Relaxed structures: Sc4IrNi2Zn

Superlattices of Sc4IrNi2Zn and Hf4IrNi2Zn were built with (0001) interfaces. Each has n planes of Sc and then n of Hf, and n was varied. Indices refer to the conventional cell of the ordered crystal (R-3m). On the cubic axes of the simpler crystal in which Zn and Ir aren't told apart, (0001) is of the type {111}. Each stands free: its atoms and lattice relaxed, so the two kinds of layer share one in-plane lattice. The two pure crystals are given unstrained, in the same structure.

Hf2Sc2IrNi2Zn (R-3m), 2 + 2 superlattice, relaxed in PBEsol (VASP):
{"group": "R-3m", "cell": {"a": 4.519, "c": 22.233}, "sites": [["Hf", "6c", 0, 0, 0.1215], ["Ir", "3a", 0, 0, 0], ["Ni", "6c", 0, 0, 0.2381], ["Sc", "6c", 0, 0, 0.3719], ["Zn", "3b", 0, 0, 0.5]]}

Hf2Sc2IrNi2Zn (R3m), 4 + 4 superlattice, relaxed in PBEsol (VASP):
{"group": "R3m", "cell": {"a": 4.496, "c": 44.824}, "sites": [["Hf", "3a", 0, 0, 0.0601], ["Hf", "3a", 0, 0, 0.1875], ["Hf", "3a", 0, 0, 0.4389], ["Hf", "3a", 0, 0, 0.813], ["Ir", "3a", 0, 0, 0.5019], ["Ir", "3a", 0, 0, 0.9997], ["Ni", "3a", 0, 0, 0.1171], ["Ni", "3a", 0, 0, 0.3809], ["Ni", "3a", 0, 0, 0.6246], ["Ni", "3a", 0, 0, 0.8745], ["Sc", "3a", 0, 0, 0.3136], ["Sc", "3a", 0, 0, 0.5627], ["Sc", "3a", 0, 0, 0.686], ["Sc", "3a", 0, 0, 0.9391], ["Zn", "3a", 0, 0, 0.2506], ["Zn", "3a", 0, 0, 0.7498]]}

Hf4IrNi2Zn (R-3m), unstable to distortion according to a learned potential, relaxed in PBEsol (VASP):
{"group": "R-3m", "cell": {"a": 4.481, "c": 22.676}, "sites": [["Hf", "6c", 0, 0, 0.122], ["Hf", "6c", 0, 0, 0.3741], ["Ir", "3a", 0, 0, 0], ["Ni", "6c", 0, 0, 0.2361], ["Zn", "3b", 0, 0, 0.5]]}
